Relaxed structures: InGa2SbAs2

Films of InGa2SbAs2 with (11-20) faces were cut to different thicknesses. Each has the bulk's composition, and bare surfaces. Indices refer to the conventional cell of the ordered crystal (P3m1). The in-plane lattice was held at the bulk's, and all atoms relaxed.

The (11-20) surface of InGa2SbAs2 (P3m1), 4.3 Å film, relaxed in PBE:
12
Lattice="10.4896 0 0 0 7.4167 0 0 0 15.1412" pbc="T T F"
Sb 6.11 6.436 6.101
As 2.311 3.81 6.194
As 9.537 1.433 6.415
In 3.512 5.949 7.216
Ga 7.266 1.109 7.316
Ga 0.11 3.512 7.259
Ga 7.266 4.817 7.825
In 3.512 2.241 7.925
Ga 0.11 7.22 7.882
As 9.537 5.142 8.726
As 2.311 0.102 8.947
Sb 6.11 2.728 9.04

The (11-20) surface of InGa2SbAs2 (P3m1), 6.4 Å film, relaxed in PBE:
18
Lattice="10.4896 0 0 0 7.4167 0 0 0 17.2823" pbc="T T F"
As 2.389 3.647 6.202
Sb 6.308 6.139 6.159
As 9.697 1.264 6.418
In 3.518 5.971 6.812
Ga 7.293 1.075 6.905
Ga 0.077 3.522 7.005
As 2.352 0.128 8.641
Ga 10.32 0.2 8.641
In 3.159 2.694 8.641
Sb 6.062 2.699 8.641
As 9.553 5.139 8.641
Ga 7.017 5.237 8.641
Ga 0.077 3.522 10.277
Ga 7.293 1.075 10.378
In 3.518 5.971 10.47
As 9.697 1.264 10.864
As 2.389 3.647 11.081
Sb 6.308 6.139 11.124

The (11-20) surface of InGa2SbAs2 (P3m1), 8.6 Å film, relaxed in PBE:
24
Lattice="10.4896 0 0 0 7.4167 0 0 0 19.4235" pbc="T T F"
Sb 6.29 6.153 6.083
As 2.376 3.661 6.163
As 9.716 1.26 6.458
In 3.546 5.922 6.926
Ga 7.332 1.007 6.995
Ga 0.12 3.494 7.125
In 3.272 2.583 8.455
Ga 7.075 5.117 8.454
Ga 10.365 0.11 8.592
As 2.377 0.08 8.71
Sb 6.136 2.615 8.713
As 9.578 5.082 8.724
As 9.578 1.374 10.699
As 2.377 3.788 10.713
Sb 6.136 6.324 10.71
Ga 10.365 3.819 10.831
Ga 7.075 1.408 10.97
In 3.272 6.291 10.968
Ga 0.12 7.202 12.299
Ga 7.332 4.715 12.429
In 3.546 2.213 12.498
As 9.716 4.969 12.965
Sb 6.29 2.445 13.341
As 2.376 7.369 13.261

The (11-20) surface of InGa2SbAs2 (P3m1), 10.7 Å film, relaxed in PBE:
30
Lattice="10.4896 0 0 0 7.4167 0 0 0 21.5646" pbc="T T F"
Sb 6.332 6.1 6.108
As 2.394 3.618 6.186
As 9.746 1.232 6.504
In 3.571 5.889 6.875
Ga 7.349 0.98 6.951
Ga 0.141 3.475 7.138
In 3.26 2.581 8.523
Ga 7.093 5.103 8.51
As 2.381 0.072 8.619
Sb 6.129 2.61 8.616
Ga 10.369 0.107 8.666
As 9.59 5.075 8.727
Ga 7.105 1.347 10.782
As 9.614 1.326 10.782
As 2.377 3.759 10.782
Ga 10.366 3.79 10.782
In 3.329 6.258 10.782
Sb 6.197 6.255 10.782
As 9.59 5.075 12.837
As 2.381 0.072 12.946
Ga 10.369 0.107 12.898
Sb 6.129 2.61 12.948
In 3.26 2.581 13.042
Ga 7.093 5.103 13.055
Ga 0.141 3.475 14.426
Ga 7.349 0.98 14.613
In 3.571 5.889 14.69
As 9.746 1.232 15.061
As 2.394 3.618 15.379
Sb 6.332 6.1 15.457
